Relaxed structures: NiZn

The outermost plane of Zn on both faces of a (110) film of NiZn was replaced by Mn, Pt or Hg. The film has 8 atoms in its cell. They relaxed, at the in-plane lattice that an earlier step gave it.

A (110) film of NiZn, about 8 Å thick, relaxed in PBE (VASP):
8
Lattice="3.2802 0 0 0 3.8417 0 0 0 18.7562" pbc="T T F"
Zn 1.64 0 6.401
Ni 0 1.921 6.641
Ni 0 0 8.38
Zn 1.64 1.921 8.458
Zn 1.64 0 10.298
Ni 0 1.921 10.377
Ni 0 0 12.115
Zn 1.64 1.921 12.355

A (110) film of NiZn, about 8 Å thick, with Mn for the outermost Zn, spin-polarized, relaxed in PBE (VASP):
8
Lattice="3.2802 0 0 0 3.8417 0 0 0 18.9561" pbc="T T F"
Mn 1.64 0 6.509
Ni 0 1.921 6.707
Ni 0 0 8.468
Zn 1.64 1.921 8.537
Zn 1.64 0 10.42
Ni 0 1.921 10.488
Ni 0 0 12.249
Mn 1.64 1.921 12.447

A (110) film of NiZn, about 8 Å thick, with Pt for the outermost Zn, spin-polarized, relaxed in PBE (VASP):
8
Lattice="3.2802 0 0 0 3.8417 0 0 0 18.9561" pbc="T T F"
Pt 1.64 0 6.539
Ni 0 1.921 6.638
Ni 0 0 8.534
Zn 1.64 1.921 8.494
Ni 0 1.921 10.422
Zn 1.64 0 10.462
Ni 0 0 12.318
Pt 1.64 1.921 12.417

A (110) film of NiZn, about 8 Å thick, with Hg for the outermost Zn, relaxed in PBE (VASP):
8
Lattice="3.2802 0 0 0 3.8417 0 0 0 18.9561" pbc="T T F"
Hg 1.64 0 5.965
Ni 0 1.921 6.766
Ni 0 0 8.471
Zn 1.64 1.921 8.576
Zn 1.64 0 10.38
Ni 0 1.921 10.486
Ni 0 0 12.19
Hg 1.64 1.921 12.991
